Crystal record: Ca2TiCrO6 (I4/mmm)

The starting structure is that of Sr2TiMnO6 (Fm-3m), with Mn replaced by Cr, and Sr replaced by Ca.

Method
VASP relaxed the atoms and the lattice in PBE+U, with PBE PAW potentials (O, Ca_pv, Ti_pv, Cr_pv), a 520 eV cutoff, Gaussian smearing of 0.05 eV, U = 3.7 eV on Cr d and 4×4×3 k-points along the computed cell's own vectors. r2SCAN was run once at that geometry, with no U, from the same starting spins. Its potential for Cr has the 3p shell in the core. The spins are collinear and spin–orbit coupling is left out, so no moment has an orbital part. An atom's moment is the part within a sphere round it, so the atoms' moments needn't add up to the cell's. In a test, such moments on V to Ni lay typically 0.2 to 0.4 μB from measured ordered moments. In a test, a search of spin orders like the one below ended with antiparallel spins for three in four known antiferromagnets, and with parallel ones for seven in eight ferromagnets.

Computing times, on virtual CPUs of a shared Intel Xeon server
Method | k-points | Work | Runs | Total CPU time
PBE+U (VASP) | 4×4×3 | 1 cell of 20 atoms, relaxed | 11 | 98 min
r2SCAN (VASP) | 4×4×3 | 1 cell of 20 atoms, fixed geometry | 1 | 35 min
A total includes any relaxation, mostly from another method's geometry, and further runs for band edges, spin states, other properties or references, whose cells and meshes can differ.

A machine-learned potential finds that the relaxed structure, once disturbed, distorts and gains about 53 meV per atom or more. The relaxed crystal lies within 0.1 Å of the higher symmetry Fm-3m. In a test of crystals so near a higher symmetry, about one in twenty had stopped over 1 meV per atom short of its minimum. The PBE+U formation energy is against the pure elements, each relaxed by the same method but with no U on Cr. It includes the fitted corrections of Wang et al. (2021) that the Materials Project uses: −0.687 eV for each O and −1.999 eV for each Cr. In a test on known compounds, such values lay typically 0.05 eV per atom from measured enthalpies, and over 0.18 in one case of ten. It doesn't show whether the crystal is stable against other compounds.

Structure
The crystal is tetragonal (I4/mmm). Its 20-atom cell in extended XYZ format, in Å:
20
Lattice="0 3.823 3.823 0 -3.823 3.823 7.7785 0 0" pbc="T T T"
O 1.951 0 0
O 5.827 0 0
O 3.889 1.882 3.823
O 3.889 -1.882 3.823
O 3.889 0 1.941
O 3.889 0 5.705
O 5.841 0 3.823
O 1.938 0 3.823
O 0 -1.941 3.823
O 0 1.941 3.823
O 0 0 5.764
O 0 0 1.882
Ca 5.834 1.912 1.912
Ca 1.945 1.912 1.912
Ca 1.945 -1.912 1.912
Ca 5.834 -1.912 1.912
Ti 3.889 0 0
Ti 0 0 3.823
Cr 0 0 0
Cr 3.889 0 3.823

Spin moments in μB, in the same order of atoms:
PBE+U: 0.00 0.00 0.03 0.03 0.03 0.03 0.00 0.00 −0.03 −0.03 −0.03 −0.03 0.00 0.00 0.00 0.00 0.00 0.00 1.96 −1.96
r2SCAN: 0.01 0.01 0.03 0.03 0.03 0.03 −0.01 −0.01 −0.03 −0.03 −0.03 −0.03 0.00 0.00 0.00 0.00 −0.01 0.01 1.91 −1.91

Results
Property | Method and value
Net spin moment of the 20-atom cell | PBE+U gives 0.00 μB, r2SCAN gives 0.00 μB
Formation energy | PBE+U gives −3.043 eV/atom
Volume | PBE+U gives 11.37 Å³ per atom

In PBE+U the state given has antiparallel spins that cancel, and a gap at the computed k-points. Its spins started with sizes of 4 μB on Cr. The cell was doubled to hold this order. The crystal was first relaxed from a start with parallel spins, and two other patterns of signs were then tried at that geometry. The lower lay 150 meV per atom of Cr below the first state, so it was relaxed in its turn and is the one given. The first had parallel spins, with a net moment of 4.00 μB for this cell. An order that wasn't tried may lie lower. The relaxation kept the symmetry of the atoms and their starting spins. Any distortions of under 0.02 Å were then averaged out. The crystal started in the space group Fm-3m and ended in I4/mmm. That change may belong to this one state at 0 K, and need not be seen in a sample.